Relaxed structures: Nb2CoAl3

The outermost plane of Al on both faces of a (10-10) film of Nb2CoAl3 was replaced by Si, Ti or Ru. The film has 36 atoms in its cell. They relaxed, at the in-plane lattice that an earlier step gave it.

A (10-10) film of Nb2CoAl3, about 13 Å thick (on the ordered crystal's own axes), relaxed in PBEsol:
36
Lattice="5.1136 0 0 0 7.6869 0 0 0 24.8127" pbc="T T F"
Al 2.557 1.922 6.433
Nb 0 0.549 6.828
Nb 0 3.295 6.828
Al 1.245 5.765 7.142
Al 3.869 5.765 7.142
Co 2.557 3.859 7.863
Co 2.557 7.671 7.863
Al 1.305 1.922 8.784
Al 3.808 1.922 8.784
Al 2.557 5.765 9.398
Nb 0 4.348 9.46
Nb 0 7.182 9.46
Nb 2.557 0.536 10.943
Nb 2.557 3.308 10.943
Al 0 1.922 10.958
Al 1.284 5.765 11.643
Al 3.829 5.765 11.643
Co 0 0 12.406
Co 0 3.843 12.406
Al 1.284 1.922 13.169
Al 3.829 1.922 13.169
Nb 2.557 4.379 13.87
Al 0 5.765 13.855
Nb 2.557 7.151 13.87
Nb 0 0.505 15.353
Al 2.557 1.922 15.414
Nb 0 3.339 15.353
Al 1.305 5.765 16.029
Al 3.808 5.765 16.029
Co 2.557 0.015 16.95
Co 2.557 3.828 16.95
Al 1.245 1.922 17.67
Al 3.869 1.922 17.67
Nb 0 4.392 17.984
Nb 0 7.138 17.984
Al 2.557 5.765 18.38

A (10-10) film of Nb2CoAl3, about 13 Å thick (on the ordered crystal's own axes), relaxed in r2SCAN:
36
Lattice="5.1136 0 0 0 7.6869 0 0 0 24.8127" pbc="T T F"
Al 2.557 1.922 6.411
Nb 0 0.548 6.77
Nb 0 3.296 6.77
Al 1.247 5.765 7.132
Al 3.867 5.765 7.132
Co 2.557 3.859 7.833
Co 2.557 7.671 7.833
Al 1.303 1.922 8.755
Al 3.81 1.922 8.755
Nb 0 4.348 9.448
Al 2.557 5.765 9.386
Nb 0 7.182 9.448
Nb 2.557 0.534 10.931
Al 0 1.922 10.948
Nb 2.557 3.31 10.931
Al 1.282 5.765 11.644
Al 3.832 5.765 11.644
Co 0 0 12.406
Co 0 3.843 12.406
Al 1.282 1.922 13.169
Al 3.832 1.922 13.169
Nb 2.557 4.377 13.882
Al 0 5.765 13.864
Nb 2.557 7.153 13.882
Nb 0 0.505 15.364
Al 2.557 1.922 15.427
Nb 0 3.339 15.364
Al 1.303 5.765 16.057
Al 3.81 5.765 16.057
Co 2.557 0.016 16.98
Co 2.557 3.828 16.98
Al 1.247 1.922 17.68
Al 3.867 1.922 17.68
Nb 0 4.391 18.042
Nb 0 7.139 18.042
Al 2.557 5.765 18.401

A (10-10) film of Nb2CoAl3, about 13 Å thick (on the ordered crystal's own axes), with Si for the outermost Al, relaxed in PBEsol:
36
Lattice="5.1136 0 0 0 7.6869 0 0 0 24.9481" pbc="T T F"
Si 2.557 1.922 6.652
Nb 0 0.569 6.871
Nb 0 3.274 6.871
Al 1.243 5.765 7.226
Al 3.871 5.765 7.226
Co 2.557 0.01 7.9
Co 2.557 3.833 7.9
Al 1.299 1.922 8.867
Al 3.814 1.922 8.867
Nb 0 4.352 9.522
Al 2.557 5.765 9.456
Nb 0 7.179 9.522
Nb 2.557 0.54 11.017
Al 0 1.922 11.036
Nb 2.557 3.304 11.017
Al 1.283 5.765 11.705
Al 3.83 5.765 11.705
Co 0 0 12.474
Co 0 3.843 12.474
Al 1.283 1.922 13.243
Al 3.83 1.922 13.243
Nb 2.557 4.383 13.931
Al 0 5.765 13.912
Nb 2.557 7.147 13.931
Nb 0 0.508 15.427
Nb 0 3.335 15.427
Al 2.557 1.922 15.492
Al 1.299 5.765 16.081
Al 3.814 5.765 16.081
Co 2.557 3.854 17.048
Co 2.557 7.677 17.048
Al 1.243 1.922 17.722
Al 3.871 1.922 17.722
Nb 0 4.413 18.077
Nb 0 7.118 18.077
Si 2.557 5.765 18.297

A (10-10) film of Nb2CoAl3, about 13 Å thick (on the ordered crystal's own axes), with Si for the outermost Al, relaxed in r2SCAN:
36
Lattice="5.1136 0 0 0 7.6869 0 0 0 24.9481" pbc="T T F"
Si 2.557 1.922 6.625
Nb 0 0.565 6.819
Nb 0 3.279 6.819
Al 1.245 5.765 7.215
Al 3.868 5.765 7.215
Co 2.557 0.011 7.869
Co 2.557 3.832 7.869
Al 1.299 1.922 8.839
Al 3.815 1.922 8.839
Al 2.557 5.765 9.444
Nb 0 4.351 9.508
Nb 0 7.179 9.508
Nb 2.557 0.538 11.004
Al 0 1.922 11.027
Nb 2.557 3.306 11.004
Al 1.281 5.765 11.705
Al 3.833 5.765 11.705
Co 0 0 12.474
Co 0 3.843 12.474
Al 1.281 1.922 13.243
Al 3.833 1.922 13.243
Nb 2.557 4.381 13.944
Al 0 5.765 13.921
Nb 2.557 7.149 13.944
Nb 0 0.508 15.44
Nb 0 3.335 15.44
Al 2.557 1.922 15.504
Al 1.299 5.765 16.109
Al 3.815 5.765 16.109
Co 2.557 3.855 17.079
Co 2.557 7.676 17.079
Al 1.245 1.922 17.733
Al 3.868 1.922 17.733
Nb 0 4.408 18.129
Nb 0 7.122 18.129
Si 2.557 5.765 18.323

A (10-10) film of Nb2CoAl3, about 13 Å thick (on the ordered crystal's own axes), with Ti for the outermost Al, relaxed in PBEsol:
36
Lattice="5.1136 0 0 0 7.6869 0 0 0 24.9481" pbc="T T F"
Ti 2.557 1.922 6.471
Nb 0 0.546 6.919
Nb 0 3.297 6.919
Al 1.255 5.765 7.177
Al 3.859 5.765 7.177
Co 2.557 0.032 7.856
Co 2.557 3.811 7.856
Al 1.307 1.922 8.856
Al 3.807 1.922 8.856
Nb 0 4.353 9.534
Al 2.557 5.765 9.457
Nb 0 7.177 9.534
Nb 2.557 0.535 11.021
Al 0 1.922 11.026
Nb 2.557 3.308 11.021
Al 1.286 5.765 11.708
Al 3.828 5.765 11.708
Co 0 0 12.474
Co 0 3.843 12.474
Al 1.286 1.922 13.24
Al 3.828 1.922 13.24
Nb 2.557 4.379 13.927
Al 0 5.765 13.922
Nb 2.557 7.152 13.927
Nb 0 0.509 15.414
Nb 0 3.334 15.414
Al 2.557 1.922 15.491
Al 1.307 5.765 16.092
Al 3.807 5.765 16.092
Co 2.557 3.875 17.092
Co 2.557 7.655 17.092
Al 1.255 1.922 17.771
Al 3.859 1.922 17.771
Nb 0 4.39 18.029
Nb 0 7.141 18.029
Ti 2.557 5.765 18.477

A (10-10) film of Nb2CoAl3, about 13 Å thick (on the ordered crystal's own axes), with Ti for the outermost Al, relaxed in r2SCAN:
36
Lattice="5.1136 0 0 0 7.6869 0 0 0 24.9481" pbc="T T F"
Ti 2.557 1.922 6.432
Nb 0 0.544 6.865
Nb 0 3.3 6.865
Al 1.257 5.765 7.169
Al 3.857 5.765 7.169
Co 2.557 0.035 7.825
Co 2.557 3.809 7.825
Al 1.305 1.922 8.828
Al 3.809 1.922 8.828
Al 2.557 5.765 9.445
Nb 0 4.35 9.52
Nb 0 7.18 9.52
Nb 2.557 0.533 11.009
Al 0 1.922 11.016
Nb 2.557 3.31 11.009
Al 1.283 5.765 11.709
Al 3.831 5.765 11.709
Co 0 0 12.474
Co 0 3.843 12.474
Al 1.283 1.922 13.239
Al 3.831 1.922 13.239
Nb 2.557 4.377 13.939
Al 0 5.765 13.932
Nb 2.557 7.153 13.939
Nb 0 0.507 15.428
Nb 0 3.337 15.428
Al 2.557 1.922 15.503
Al 1.305 5.765 16.12
Al 3.809 5.765 16.12
Co 2.557 3.878 17.123
Co 2.557 7.652 17.123
Al 1.257 1.922 17.779
Al 3.857 1.922 17.779
Nb 0 4.387 18.083
Nb 0 7.143 18.083
Ti 2.557 5.765 18.516

A (10-10) film of Nb2CoAl3, about 13 Å thick (on the ordered crystal's own axes), with Ru for the outermost Al, relaxed in PBEsol:
36
Lattice="5.1136 0 0 0 7.6869 0 0 0 24.9481" pbc="T T F"
Ru 2.557 1.922 6.589
Nb 0 0.575 6.838
Nb 0 3.269 6.838
Al 1.254 5.765 7.231
Al 3.86 5.765 7.231
Co 2.557 3.858 7.964
Co 2.557 7.672 7.964
Al 1.3 1.922 8.826
Al 3.814 1.922 8.826
Nb 0 4.372 9.539
Al 2.557 5.765 9.48
Nb 0 7.158 9.539
Nb 2.557 0.535 11.005
Al 0 1.922 11.013
Nb 2.557 3.308 11.005
Al 1.284 5.765 11.723
Al 3.829 5.765 11.723
Co 0 0 12.474
Co 0 3.843 12.474
Al 1.284 1.922 13.225
Al 3.829 1.922 13.225
Nb 2.557 4.379 13.943
Al 0 5.765 13.935
Nb 2.557 7.151 13.943
Nb 0 0.529 15.409
Nb 0 3.314 15.409
Al 2.557 1.922 15.468
Al 1.3 5.765 16.122
Al 3.814 5.765 16.122
Co 2.557 0.014 16.984
Co 2.557 3.829 16.984
Al 1.254 1.922 17.717
Al 3.86 1.922 17.717
Nb 0 4.418 18.11
Nb 0 7.112 18.11
Ru 2.557 5.765 18.359

A (10-10) film of Nb2CoAl3, about 13 Å thick (on the ordered crystal's own axes), with Ru for the outermost Al, relaxed in r2SCAN:
36
Lattice="5.1136 0 0 0 7.6869 0 0 0 24.9481" pbc="T T F"
Ru 2.557 1.922 6.554
Nb 0 0.569 6.789
Nb 0 3.274 6.789
Al 1.256 5.765 7.219
Al 3.858 5.765 7.219
Co 2.557 3.856 7.932
Co 2.557 7.675 7.932
Al 1.299 1.922 8.8
Al 3.814 1.922 8.8
Nb 0 4.369 9.521
Al 2.557 5.765 9.466
Nb 0 7.162 9.521
Nb 2.557 0.534 10.993
Al 0 1.922 11.004
Nb 2.557 3.309 10.993
Al 1.281 5.765 11.721
Al 3.833 5.765 11.721
Co 0 0 12.474
Co 0 3.843 12.474
Al 1.281 1.922 13.227
Al 3.833 1.922 13.227
Al 0 5.765 13.944
Nb 2.557 4.378 13.955
Nb 2.557 7.153 13.955
Nb 0 0.525 15.427
Nb 0 3.318 15.427
Al 2.557 1.922 15.482
Al 1.299 5.765 16.148
Al 3.814 5.765 16.148
Co 2.557 0.012 17.016
Co 2.557 3.831 17.016
Al 1.256 1.922 17.73
Al 3.858 1.922 17.73
Nb 0 4.413 18.16
Nb 0 7.118 18.16
Ru 2.557 5.765 18.394
